Mg3YZn3 (P63/m)

The starting structure is a calculated one from the Alexandria database (agm005950900).

The geometry is from r2SCAN (our DFT code, 500 eV cutoff) under symmetry constraints. Single-point runs followed with r2SCAN-L (VASP). Values from PBEsol (our DFT code) and the machine-learned potential PET-OMat-S follow a separate relaxation.

Computing times, on virtual CPUs of a shared AMD EPYC server
Method | k-points | One run
r2SCAN (our DFT code) | 4×4×7 | 49 s on 1 CPU
r2SCAN (VASP) | 4×4×7 | not given
PBEsol (our DFT code) | 4×4×7 | 25 s on 1 CPU
r2SCAN+D3(BJ)-ATM (our DFT code) | 4×4×7 | 33 s on 1 CPU
r2SCAN-L (VASP) | 4×4×7 | not given
HSE06 (our DFT code) | 4×4×7 | 46 s on 6 CPUs
N12-SX (VASP) | 4×4×8 | not given
PET-OMat-S | n/a | under 1 s on 1 CPU
One run is the wall time to compute the 14-atom cell from scratch, at fixed geometry with those k-points, plus any analysis of its bands, orbitals and charges, which differs between methods. N12-SX (VASP) takes its exact exchange from every second k-point along each axis.

r2SCAN-L is an orbital-free form of r2SCAN, which takes the density's Laplacian in place of the kinetic energy density. The density of states is a broadened average over interpolated bands, and can be 20% or more from the value at the Fermi level itself.

{"space_group": "P63/m (No. 176)", "abc_angstrom": [8.428, 8.428, 4.55], "angles": [90, 90, 120], "sites": [["Mg", "6h", 0.2566, 0.0242, 0.25], ["Zn", "6h", 0.6017, 0.0749, 0.25], ["Y", "2c", 0.3333, 0.6667, 0.25]]}

Property | r2SCAN | PBEsol | PET-OMat-S | r2SCAN-L
Formation energy (eV/atom) | −0.181 | −0.162 | −0.172 | n/a
Volume per atom (Å³) | 19.99 | 19.58 | 20.35 | n/a
Bulk modulus (GPa) | n/a | 53 | n/a | n/a
Density of states within 0.4 eV of E_F (states/eV per atom) | 0.36 | 0.41 | n/a | 0.40
Highest phonon at Γ (cm⁻¹) | n/a | 263 | 247 | n/a

It has no band gap in r2SCAN. It has none in HSE06 or N12-SX either.

At 0 K, PBEsol finds no imaginary vibration at the zone centre, though PET-OMat-S finds almost no stiffness against one strain.